Relaxed structures: Bi2Ti4O11

In Bi2Ti4O11, one Bi atom in 4 was replaced by Si or Pb. All runs used one cell of 34 atoms, in which the atoms and the lattice relaxed.

Bi2Ti4O11 (C2/m), relaxed in PBE:
{"group": "C2/m", "cell": {"a": 14.926, "b": 3.791, "c": 10.324, "beta": 132.94}, "sites": [["Bi", "4i", 0.1112, 0, 0.8586], ["O", "2b", 0, 0.5, 0], ["O", "4i", 0.0631, 0.5, 0.6659], ["O", "4i", 0.1219, 0.5, 0.3519], ["O", "4i", 0.147, 0, 0.5708], ["O", "4i", 0.2004, 0, 0.2428], ["O", "4i", 0.2079, 0.5, 0.049], ["Ti", "4i", 0.1194, 0.5, 0.5336], ["Ti", "4i", 0.1597, 0.5, 0.2193]]}

Si substituting for Bi in Bi2Ti4O11 (C2/m), 1 in 4, spin-polarized, relaxed in PBE:
34
Lattice="0.0131 -7.5106 -0.0192 7.4674 -1.8906 0.0445 0.5154 1.8959 7.6267" pbc="T T T"
O 7.413 -7.56 0.087
O 3 -2.014 0.24
O 2.69 -5.474 0.352
Si 4.343 -5.679 0.555
Bi 4.921 -1.866 1.256
Ti 0.878 -5.616 1.627
Ti 0.773 -1.849 1.723
O 1.448 -0.02 1.762
O 1.16 -3.728 1.959
O 4.238 -7.85 2.69
O 6.734 -3.46 2.671
O 4.173 -3.407 2.684
O 6.908 -7.771 2.811
O 2.353 -5.618 3.104
O 2.068 -1.865 3.406
Ti 2.467 -3.75 3.521
Ti 2.443 0.022 3.508
Ti 5.595 -7.503 4.08
Ti 5.532 -3.799 4.128
O 5.891 -5.644 4.3
O 5.451 -1.877 4.769
O 1.138 0.187 4.924
O 3.803 -4.042 5.031
O 1.26 -3.942 5.049
O 3.755 0.288 5.052
O 6.884 -3.765 5.617
O 6.565 -7.499 5.922
Ti 7.212 -5.642 5.99
Ti 7.178 -1.884 6.048
Bi 3.508 -1.773 6.327
Bi 3.02 -5.681 6.512
O 5.114 -5.223 7.347
O 5.375 -2.36 7.424
O 0.638 0.074 7.605

Pb substituting for Bi in Bi2Ti4O11 (C2/m), 1 in 4, spin-polarized, relaxed in PBE:
34
Lattice="0.001 -7.5834 0.0002 7.4507 -1.8969 0.0098 0.4777 1.8956 7.5999" pbc="T T T"
O 7.389 -7.584 0.029
O 2.645 -5.638 0.332
O 2.751 -1.95 0.393
Bi 4.799 -1.876 1.101
Pb 4.806 -5.695 1.154
Ti 0.87 -5.693 1.626
Ti 0.866 -1.889 1.642
O 1.307 -0.002 1.829
O 1.256 -3.789 1.893
O 4.185 -7.693 2.551
O 4.169 -3.691 2.581
O 6.827 -7.618 2.697
O 6.799 -3.757 2.653
O 2.31 -5.687 3.207
O 2.235 -1.894 3.293
Ti 2.403 -3.792 3.543
Ti 2.412 0.009 3.566
Ti 5.531 -7.587 4.067
Ti 5.529 -3.797 4.063
O 5.707 -5.687 4.32
O 5.626 -1.899 4.39
O 1.096 0.034 4.906
O 1.148 -3.828 4.971
O 3.743 0.092 5.029
O 3.763 -3.872 5.07
O 6.671 -3.796 5.726
O 6.633 -7.585 5.756
Ti 7.067 -5.689 5.957
Ti 7.063 -1.9 5.969
Bi 3.125 -5.655 6.501
Bi 3.172 -1.925 6.54
O 5.166 -5.702 7.215
O 5.223 -1.897 7.215
O 0.505 -0.01 7.584
